Relaxed structures: CuFeC2O6

Biaxial strain was applied to CuFeC2O6 in the (0001) plane. Positive strain is tensile. The atoms and the rest of the lattice relaxed, so that the only stress is the imposed one.

CuFeC2O6 (R-3), -0.75% biaxial strain in the (0001) plane, spin-polarized, relaxed in PBE (GPAW):
{"group": "R-3", "cell": {"a": 4.679, "c": 15.457}, "sites": [["C", "6c", 0, 0, 0.2467], ["Cu", "3a", 0, 0, 0], ["Fe", "3b", 0, 0, 0.5], ["O", "18f", 0.0116, 0.7293, 0.247]]}

CuFeC2O6 (R-3), -1.5% biaxial strain in the (0001) plane, spin-polarized, relaxed in PBE (GPAW):
{"group": "R-3", "cell": {"a": 4.644, "c": 15.581}, "sites": [["C", "6c", 0, 0, 0.2468], ["Cu", "3a", 0, 0, 0], ["Fe", "3b", 0, 0, 0.5], ["O", "18f", 0.0106, 0.7269, 0.247]]}

CuFeC2O6 (R-3), -2.25% biaxial strain in the (0001) plane, spin-polarized, relaxed in PBE (GPAW):
{"group": "R-3", "cell": {"a": 4.608, "c": 15.71}, "sites": [["C", "6c", 0, 0, 0.2468], ["Cu", "3a", 0, 0, 0], ["Fe", "3b", 0, 0, 0.5], ["O", "18f", 0.0095, 0.2851, 0.2471]]}

CuFeC2O6 (R-3), -2.25% biaxial strain in the (0001) plane, other dimensions held, spin-polarized, relaxed in PBE (GPAW):
{"group": "R-3", "cell": {"a": 4.608, "c": 15.336}, "sites": [["C", "6c", 0, 0, 0.2474], ["Cu", "3a", 0, 0, 0], ["Fe", "3b", 0, 0, 0.5], ["O", "18f", 0.0092, 0.2847, 0.2476]]}
